Relaxed structures: Pt6AgIn

One point defect at a time was put into Pt6AgIn: In vacancy; Pt-on-In antisite. The perfect cell has 32 atoms. Its lattice was held, and the atoms relaxed.

Pt6AgIn (P4/mmm), relaxed in r2SCAN+SOC:
{"group": "P4/mmm", "cell": {"a": 4.001, "c": 7.945}, "sites": [["Ag", "1c", 0.5, 0.5, 0], ["In", "1d", 0.5, 0.5, 0.5], ["Pt", "1a", 0, 0, 0], ["Pt", "1b", 0, 0, 0.5], ["Pt", "4i", 0, 0.5, 0.249]]}

A neutral In vacancy in Pt6AgIn (P4/mmm), 32-atom cell, relaxed in r2SCAN:
{"group": "I4/mmm", "cell": {"a": 8.012, "c": 15.858}, "sites": [["Ag", "4d", 0, 0.5, 0.25], ["Ag", "4e", 0, 0, 0.2514], ["In", "2b", 0, 0, 0.5], ["In", "4c", 0, 0.5, 0], ["Pt", "8f", 0.25, 0.25, 0.25], ["Pt", "8h", 0.2425, 0.2425, 0], ["Pt", "16n", 0, 0.243, 0.1232], ["Pt", "16n", 0, 0.2519, 0.376]]}

A neutral In vacancy in Pt6AgIn (P4/mmm), 32-atom cell, relaxed in PBEsol:
{"group": "I4/mmm", "cell": {"a": 7.957, "c": 15.785}, "sites": [["Ag", "4d", 0, 0.5, 0.25], ["Ag", "4e", 0, 0, 0.2512], ["In", "2b", 0, 0, 0.5], ["In", "4c", 0, 0.5, 0], ["Pt", "8f", 0.25, 0.25, 0.25], ["Pt", "8h", 0.2424, 0.2424, 0], ["Pt", "16n", 0, 0.2433, 0.1236], ["Pt", "16n", 0, 0.2518, 0.3755]]}

A neutral In vacancy in Pt6AgIn (P4/mmm), 32-atom cell, relaxed in r2SCAN+SOC:
{"group": "I4/mmm", "cell": {"a": 8.002, "c": 15.891}, "sites": [["Ag", "4d", 0, 0.5, 0.25], ["Ag", "4e", 0, 0, 0.2512], ["In", "2b", 0, 0, 0.5], ["In", "4c", 0, 0.5, 0], ["Pt", "8f", 0.25, 0.25, 0.25], ["Pt", "8h", 0.2423, 0.2423, 0], ["Pt", "16n", 0, 0.2432, 0.1231], ["Pt", "16n", 0, 0.2517, 0.3758]]}

A neutral Pt-on-In antisite in Pt6AgIn (P4/mmm), 32-atom cell, relaxed in r2SCAN:
{"group": "I4/mmm", "cell": {"a": 8.012, "c": 15.858}, "sites": [["Ag", "4d", 0, 0.5, 0.25], ["Ag", "4e", 0, 0, 0.2503], ["In", "2b", 0, 0, 0.5], ["In", "4c", 0, 0.5, 0], ["Pt", "2a", 0, 0, 0], ["Pt", "8f", 0.25, 0.25, 0.25], ["Pt", "8h", 0.2484, 0.2484, 0], ["Pt", "16n", 0, 0.2479, 0.1245], ["Pt", "16n", 0, 0.2507, 0.3746]]}

A neutral Pt-on-In antisite in Pt6AgIn (P4/mmm), 32-atom cell, relaxed in PBEsol:
{"group": "I4/mmm", "cell": {"a": 7.957, "c": 15.785}, "sites": [["Ag", "4d", 0, 0.5, 0.25], ["Ag", "4e", 0, 0, 0.2504], ["In", "2b", 0, 0, 0.5], ["In", "4c", 0, 0.5, 0], ["Pt", "2a", 0, 0, 0], ["Pt", "8f", 0.25, 0.25, 0.25], ["Pt", "8h", 0.248, 0.248, 0], ["Pt", "16n", 0, 0.2477, 0.1248], ["Pt", "16n", 0, 0.2507, 0.3743]]}

A neutral Pt-on-In antisite in Pt6AgIn (P4/mmm), 32-atom cell, relaxed in r2SCAN+SOC:
{"group": "I4/mmm", "cell": {"a": 8.002, "c": 15.891}, "sites": [["Ag", "4d", 0, 0.5, 0.25], ["Ag", "4e", 0, 0, 0.2504], ["In", "2b", 0, 0, 0.5], ["In", "4c", 0, 0.5, 0], ["Pt", "2a", 0, 0, 0], ["Pt", "8f", 0.25, 0.25, 0.25], ["Pt", "8h", 0.248, 0.248, 0], ["Pt", "16n", 0, 0.2477, 0.1245], ["Pt", "16n", 0, 0.2508, 0.3746]]}
